Relaxed structures: SnGe3

One point defect at a time was put into SnGe3: Ge vacancy (site 5 of 6); Sn interstitial. The perfect cell has 32 atoms. Its lattice was held, and the atoms relaxed.

SnGe3 (Pmn21), relaxed in r2SCAN+D3(BJ)-ATM:
{"group": "Pmn2_1", "cell": {"a": 4.148, "b": 13.643, "c": 7.201}, "sites": [["Ge", "2a", 0, 0.0868, 0.3234], ["Ge", "2a", 0, 0.152, 0.0038], ["Ge", "2a", 0, 0.3345, 0.0094], ["Ge", "2a", 0, 0.6044, 0.664], ["Ge", "2a", 0, 0.6554, 0.9872], ["Ge", "2a", 0, 0.9061, 0.345], ["Sn", "2a", 0, 0.4094, 0.6672], ["Sn", "2a", 0, 0.8454, 0.9999]]}

A neutral Ge vacancy (site 5 of 6) in SnGe3 (Pmn21), 32-atom cell, relaxed in r2SCAN:
31
Lattice="8.3307 0 0 -4.1654 0 -7.2193 0 13.6838 0" pbc="T T T"
Sn -3.886 1.918 -7.058
Sn -0.279 1.918 -7.058
Ge -0.047 4.587 -7.07
Ge 4.213 4.587 -7.07
Ge -2.083 12.704 -6.263
Ge 2.083 12.408 -6.138
Ge 2.083 1.211 -5.961
Ge -0.018 5.403 -4.764
Ge 4.184 5.403 -4.764
Sn -0.009 8.086 -4.836
Sn 4.174 8.086 -4.836
Sn -2.083 11.688 -3.777
Ge -2.083 2.073 -3.668
Ge 2.083 4.575 -3.656
Ge 2.083 2.061 -3.622
Ge -2.083 4.563 -3.61
Sn 2.083 11.567 -3.648
Ge 2.083 8.958 -3.523
Ge 6.248 9.033 -3.543
Ge 0.003 1.32 -2.453
Ge 4.162 1.32 -2.453
Ge -0.015 12.522 -2.404
Ge 4.18 12.522 -2.404
Sn 2.083 5.58 -1.171
Ge 2.083 8.269 -1.183
Ge 6.248 8.279 -1.194
Sn 6.248 5.511 -1.117
Ge 0.006 9.136 -0.077
Ge 4.159 9.136 -0.077
Ge 0.01 11.661 -0.084
Ge 4.156 11.661 -0.084

A neutral Ge vacancy (site 5 of 6) in SnGe3 (Pmn21), 32-atom cell, relaxed in PBEsol:
31
Lattice="8.3518 0 0 -4.1759 0 -7.2186 0 13.6263 0" pbc="T T T"
Ge -0.051 4.536 -7.067
Ge 4.226 4.536 -7.067
Sn -3.814 1.859 -6.967
Sn -0.362 1.859 -6.967
Ge -2.088 12.691 -6.29
Ge 2.088 12.379 -6.146
Ge 2.088 1.248 -5.96
Ge -0.019 5.378 -4.76
Ge 4.195 5.378 -4.76
Sn -0.011 8.053 -4.843
Sn 4.187 8.053 -4.843
Ge -2.088 2.014 -3.814
Sn -2.088 11.664 -3.791
Ge 2.088 4.547 -3.657
Sn 2.088 11.534 -3.651
Ge 2.088 2.036 -3.592
Ge -2.088 4.512 -3.629
Ge 2.088 8.928 -3.526
Ge 6.264 9.011 -3.548
Ge -0.024 1.374 -2.415
Ge 4.2 1.374 -2.415
Ge -0.014 12.51 -2.408
Ge 4.19 12.51 -2.408
Sn 2.088 5.542 -1.166
Ge 2.088 8.223 -1.176
Ge 6.264 8.212 -1.198
Sn 6.264 5.441 -1.126
Ge 0.001 9.099 -0.091
Ge 4.175 9.099 -0.091
Ge 0.004 11.616 -0.092
Ge 4.172 11.616 -0.092

A neutral Ge vacancy (site 5 of 6) in SnGe3 (Pmn21), 32-atom cell, relaxed in r2SCAN+D3(BJ)-ATM:
31
Lattice="8.2965 0 0 -4.1483 0 -7.2007 0 13.643 0" pbc="T T T"
Ge -0.043 4.584 -7.052
Ge 4.192 4.584 -7.052
Sn -3.897 1.924 -7.045
Sn -0.251 1.924 -7.045
Ge -2.074 12.669 -6.244
Ge 2.074 12.362 -6.12
Ge 2.074 1.196 -5.927
Ge -0.018 5.389 -4.75
Ge 4.167 5.389 -4.75
Sn -0.01 8.062 -4.824
Sn 4.158 8.062 -4.824
Sn -2.074 11.652 -3.769
Ge -2.074 2.059 -3.682
Ge 2.074 2.056 -3.601
Ge -2.074 4.544 -3.604
Ge 2.074 4.562 -3.646
Sn 2.074 11.528 -3.637
Ge 2.074 8.929 -3.511
Ge 6.222 9.008 -3.532
Ge -0.004 1.314 -2.449
Ge 4.152 1.314 -2.449
Ge -0.015 12.482 -2.395
Ge 4.164 12.482 -2.395
Sn 2.074 5.565 -1.17
Ge 2.074 8.243 -1.179
Ge 6.222 8.257 -1.191
Sn 6.222 5.501 -1.123
Ge 0.007 9.108 -0.075
Ge 4.142 9.108 -0.075
Ge 0.012 11.623 -0.083
Ge 4.137 11.623 -0.083

A neutral Sn interstitial in SnGe3 (Pmn21), 32-atom cell, relaxed in r2SCAN:
33
Lattice="8.3307 0 0 -4.1654 0 -7.2193 0 13.6838 0" pbc="T T T"
Ge -0.036 4.706 -7.189
Ge 4.052 4.804 -7.177
Ge -0.088 9.296 -7.168
Ge 2.062 12.445 -6.116
Ge -2.147 12.506 -6.135
Ge -2.159 1.28 -5.988
Ge 2.057 1.222 -5.945
Sn 1.287 7.531 -5.763
Sn 4.247 8.073 -4.896
Ge -0.041 5.21 -4.781
Ge 4.136 5.407 -4.826
Ge -1.959 9.087 -3.78
Ge 2.095 4.538 -3.657
Ge 6.146 4.53 -3.661
Sn -2.096 11.665 -3.655
Ge 2.087 2.067 -3.627
Ge 6.201 2.061 -3.65
Sn 2.003 11.571 -3.633
Ge 2.199 8.978 -3.45
Sn -0.062 7.415 -3.127
Ge 4.143 1.236 -2.503
Ge -0.028 1.315 -2.51
Ge 4.109 12.461 -2.365
Ge -0.038 12.537 -2.325
Ge 5.983 8.557 -1.389
Sn 6.162 5.79 -1.262
Sn 2.025 5.638 -1.192
Ge 2.115 8.32 -1.065
Ge 8.21 9.121 -0.168
Sn 4.139 2.106 -0.02
Sn 8.255 2.206 -0.037
Ge 8.297 11.617 -0.034
Ge 4.118 11.734 -0.012

A neutral Sn interstitial in SnGe3 (Pmn21), 32-atom cell, relaxed in PBEsol:
33
Lattice="8.3518 0 0 -4.1759 0 -7.2186 0 13.6263 0" pbc="T T T"
Ge -0.031 4.68 -7.186
Ge 4.041 4.805 -7.19
Ge -0.093 9.25 -7.106
Ge 2.063 12.386 -6.123
Ge -2.176 12.45 -6.134
Ge -2.178 1.287 -5.994
Ge 2.068 1.222 -5.937
Sn 1.356 7.475 -5.762
Sn 4.308 8.055 -4.889
Ge -0.037 5.185 -4.773
Ge 4.13 5.39 -4.831
Ge -1.862 9.07 -3.871
Ge 2.101 4.526 -3.652
Ge 6.151 4.521 -3.676
Ge 2.1 2.049 -3.616
Ge 6.216 2.044 -3.648
Sn 1.975 11.518 -3.643
Sn 6.225 11.643 -3.642
Ge 2.248 8.933 -3.432
Sn -0.024 7.37 -3.076
Ge 4.159 1.232 -2.503
Ge -0.026 1.32 -2.517
Ge 4.081 12.392 -2.361
Ge -0.054 12.482 -2.315
Ge 5.962 8.542 -1.442
Sn 6.155 5.781 -1.282
Sn 2.033 5.608 -1.182
Ge 2.124 8.293 -1.034
Ge 8.193 9.045 -0.187
Sn 4.151 2.075 -0.015
Sn 8.265 2.205 -0.045
Ge 8.306 11.544 -0.033
Ge 4.111 11.699 -0.001

A neutral Sn interstitial in SnGe3 (Pmn21), 32-atom cell, relaxed in r2SCAN+D3(BJ)-ATM:
33
Lattice="8.2965 0 0 -4.1483 0 -7.2007 0 13.643 0" pbc="T T T"
Ge -0.035 4.689 -7.17
Ge 4.029 4.796 -7.161
Ge -0.09 9.271 -7.136
Ge 2.052 12.407 -6.101
Ge -2.144 12.473 -6.121
Ge -2.152 1.279 -5.972
Ge 2.051 1.218 -5.925
Sn 1.29 7.502 -5.749
Sn 4.241 8.051 -4.886
Ge -0.043 5.191 -4.769
Ge 4.118 5.393 -4.815
Ge -1.935 9.065 -3.78
Ge 6.118 4.514 -3.652
Ge 2.083 2.061 -3.615
Ge 6.177 2.053 -3.639
Ge 2.087 4.525 -3.646
Sn 1.988 11.531 -3.628
Sn -2.089 11.634 -3.648
Ge 2.199 8.947 -3.439
Sn -0.056 7.387 -3.114
Ge 4.129 1.228 -2.494
Ge -0.025 1.313 -2.503
Ge 4.086 12.419 -2.36
Ge -0.04 12.502 -2.317
Ge 5.949 8.539 -1.394
Sn 6.13 5.781 -1.265
Sn 2.017 5.622 -1.187
Ge 2.109 8.296 -1.058
Ge 8.171 9.089 -0.171
Sn 4.124 2.097 -0.02
Sn 8.218 2.205 -0.038
Ge 8.259 11.577 -0.035
Ge 4.097 11.701 -0.012
